Relaxed structures: Ag2Al

In Ag2Al, every Al atom was replaced by In or Tl. Each began in the structure of Ag2Al, and the atoms and the lattice relaxed within its symmetry.

Ag2Al (Cm), relaxed in BEEF-vdW (VASP):
{"group": "Cm", "cell": {"a": 10.598, "b": 2.996, "c": 6.804, "beta": 103.31}, "sites": [["Ag", "2a", 0.0022, 0, 0.9988], ["Ag", "2a", 0.0587, 0, 0.5914], ["Ag", "2a", 0.1837, 0.5, 0.3094], ["Ag", "2a", 0.3361, 0, 0.662], ["Al", "2a", 0.221, 0.5, 0.9208], ["Al", "2a", 0.3984, 0, 0.271]]}

Ag2Al (Cm), relaxed in HSE06 (our DFT code):
{"group": "Cm", "cell": {"a": 10.513, "b": 2.934, "c": 6.727, "beta": 102.52}, "sites": [["Ag", "2a", 0.0006, 0, 0.9984], ["Ag", "2a", 0.0604, 0, 0.5936], ["Ag", "2a", 0.1833, 0.5, 0.3068], ["Ag", "2a", 0.336, 0, 0.6602], ["Al", "2a", 0.2196, 0.5, 0.9189], ["Al", "2a", 0.4003, 0, 0.2755]]}

Ag2Al (Cm), relaxed in HSEsol (our DFT code):
{"group": "Cm", "cell": {"a": 10.376, "b": 2.905, "c": 6.645, "beta": 102.63}, "sites": [["Ag", "2a", 0.0006, 0, 0.9979], ["Ag", "2a", 0.0608, 0, 0.594], ["Ag", "2a", 0.1828, 0.5, 0.3078], ["Ag", "2a", 0.3366, 0, 0.66], ["Al", "2a", 0.2189, 0.5, 0.9179], ["Al", "2a", 0.4005, 0, 0.2758]]}

Ag2In (Cm), relaxed in r2SCAN (our DFT code):
{"group": "Cm", "cell": {"a": 10.701, "b": 3.151, "c": 6.982, "beta": 103.23}, "sites": [["Ag", "2a", 0.0023, 0, 0.9899], ["Ag", "2a", 0.0619, 0, 0.5955], ["Ag", "2a", 0.1761, 0.5, 0.3218], ["Ag", "2a", 0.3423, 0, 0.6569], ["In", "2a", 0.217, 0.5, 0.9127], ["In", "2a", 0.4005, 0, 0.2765]]}

Ag2In (Cm), relaxed in PBEsol (our DFT code):
{"group": "Cm", "cell": {"a": 10.616, "b": 3.098, "c": 6.909, "beta": 102.99}, "sites": [["Ag", "2a", 0.0014, 0, 0.9896], ["Ag", "2a", 0.0622, 0, 0.5953], ["Ag", "2a", 0.1764, 0.5, 0.3211], ["Ag", "2a", 0.3424, 0, 0.6572], ["In", "2a", 0.2164, 0.5, 0.9125], ["In", "2a", 0.4012, 0, 0.2776]]}

Ag2In (Cm), relaxed in r2SCAN+D4 (our DFT code):
{"group": "Cm", "cell": {"a": 10.669, "b": 3.129, "c": 6.957, "beta": 103.28}, "sites": [["Ag", "2a", 0.0025, 0, 0.9901], ["Ag", "2a", 0.0619, 0, 0.5954], ["Ag", "2a", 0.176, 0.5, 0.3216], ["Ag", "2a", 0.3422, 0, 0.6569], ["In", "2a", 0.2173, 0.5, 0.9131], ["In", "2a", 0.4003, 0, 0.2762]]}

Ag2In (Cm), relaxed in HSE06 (our DFT code):
{"group": "Cm", "cell": {"a": 10.808, "b": 3.104, "c": 7.11, "beta": 102.32}, "sites": [["Ag", "2a", 0.0005, 0, 0.9886], ["Ag", "2a", 0.0629, 0, 0.5972], ["Ag", "2a", 0.176, 0.5, 0.3184], ["Ag", "2a", 0.3411, 0, 0.6554], ["In", "2a", 0.2172, 0.5, 0.913], ["In", "2a", 0.4024, 0, 0.2807]]}

Ag2In (Cm), relaxed in HSEsol (our DFT code):
{"group": "Cm", "cell": {"a": 10.638, "b": 3.057, "c": 6.995, "beta": 102.41}, "sites": [["Ag", "2a", 0.0005, 0, 0.9889], ["Ag", "2a", 0.0629, 0, 0.597], ["Ag", "2a", 0.1761, 0.5, 0.3185], ["Ag", "2a", 0.3412, 0, 0.6555], ["In", "2a", 0.217, 0.5, 0.9128], ["In", "2a", 0.4024, 0, 0.2806]]}

Ag2Tl (Cm), relaxed in PBEsol (our DFT code) (doubtful: two programs disagree under PBEsol):
{"group": "Cm", "cell": {"a": 10.92, "b": 3.051, "c": 7.273, "beta": 94.61}, "sites": [["Ag", "2a", 0.0681, 0, 0.5992], ["Ag", "2a", 0.2076, 0.5, 0.3599], ["Ag", "2a", 0.338, 0, 0.6436], ["Ag", "2a", 0.4569, 0.5, 0.931], ["Tl", "2a", 0.1925, 0.5, 0.9463], ["Tl", "2a", 0.4371, 0, 0.2734]]}

Ag2Tl (Cm), relaxed in BEEF-vdW (VASP):
{"group": "Cm", "cell": {"a": 11.422, "b": 3.167, "c": 7.741, "beta": 93.32}, "sites": [["Ag", "2a", 0.0695, 0, 0.6013], ["Ag", "2a", 0.2106, 0.5, 0.3705], ["Ag", "2a", 0.3392, 0, 0.6386], ["Ag", "2a", 0.4498, 0.5, 0.9171], ["Tl", "2a", 0.1886, 0.5, 0.9592], ["Tl", "2a", 0.4425, 0, 0.2665]]}

Ag2Tl (Cm), relaxed in r2SCAN+D4 (our DFT code):
{"group": "Cm", "cell": {"a": 11.04, "b": 3.069, "c": 7.38, "beta": 93.82}, "sites": [["Ag", "2a", 0.0689, 0, 0.5998], ["Ag", "2a", 0.2097, 0.5, 0.3623], ["Ag", "2a", 0.3379, 0, 0.6418], ["Ag", "2a", 0.4531, 0.5, 0.9266], ["Tl", "2a", 0.1901, 0.5, 0.9511], ["Tl", "2a", 0.4404, 0, 0.2717]]}

Ag2Tl (Cm), held on the lattice of Ag2Al, relaxed in r2SCAN (our DFT code):
{"group": "Cm", "cell": {"a": 10.406, "b": 2.938, "c": 6.689, "beta": 103.31}, "sites": [["Ag", "2a", 0.002, 0, 0.9845], ["Ag", "2a", 0.0624, 0, 0.5963], ["Ag", "2a", 0.1738, 0.5, 0.3257], ["Ag", "2a", 0.343, 0, 0.6548], ["Tl", "2a", 0.219, 0.5, 0.9173], ["Tl", "2a", 0.3999, 0, 0.2747]]}

Ag2Tl (Cm), held on the lattice of Ag2Al, relaxed in PBEsol (our DFT code):
{"group": "Cm", "cell": {"a": 10.307, "b": 2.923, "c": 6.632, "beta": 102.87}, "sites": [["Ag", "2a", 0.0016, 0, 0.9846], ["Ag", "2a", 0.0625, 0, 0.5962], ["Ag", "2a", 0.1741, 0.5, 0.3251], ["Ag", "2a", 0.343, 0, 0.6552], ["Tl", "2a", 0.2187, 0.5, 0.9174], ["Tl", "2a", 0.4001, 0, 0.2748]]}

Ag2Tl (Cm), held on the lattice of Ag2Al, relaxed in r2SCAN+D4 (our DFT code):
{"group": "Cm", "cell": {"a": 10.368, "b": 2.924, "c": 6.668, "beta": 103.35}, "sites": [["Ag", "2a", 0.0021, 0, 0.9846], ["Ag", "2a", 0.0624, 0, 0.5963], ["Ag", "2a", 0.1737, 0.5, 0.3254], ["Ag", "2a", 0.343, 0, 0.6548], ["Tl", "2a", 0.2192, 0.5, 0.9175], ["Tl", "2a", 0.3998, 0, 0.2746]]}

Ag2Tl (Cm), held on the lattice of Ag2Al, relaxed in HSE06 (our DFT code):
{"group": "Cm", "cell": {"a": 10.512, "b": 2.934, "c": 6.726, "beta": 102.51}, "sites": [["Ag", "2a", 0.001, 0, 0.9831], ["Ag", "2a", 0.0631, 0, 0.5979], ["Ag", "2a", 0.1736, 0.5, 0.3232], ["Ag", "2a", 0.3417, 0, 0.6536], ["Tl", "2a", 0.2197, 0.5, 0.9191], ["Tl", "2a", 0.4011, 0, 0.2764]]}

Ag2Tl (Cm), held on the lattice of Ag2Al, relaxed in HSEsol (our DFT code):
{"group": "Cm", "cell": {"a": 10.376, "b": 2.905, "c": 6.644, "beta": 102.62}, "sites": [["Ag", "2a", 0.0012, 0, 0.9837], ["Ag", "2a", 0.063, 0, 0.5976], ["Ag", "2a", 0.1737, 0.5, 0.3231], ["Ag", "2a", 0.3418, 0, 0.6539], ["Tl", "2a", 0.2195, 0.5, 0.9186], ["Tl", "2a", 0.4009, 0, 0.2763]]}
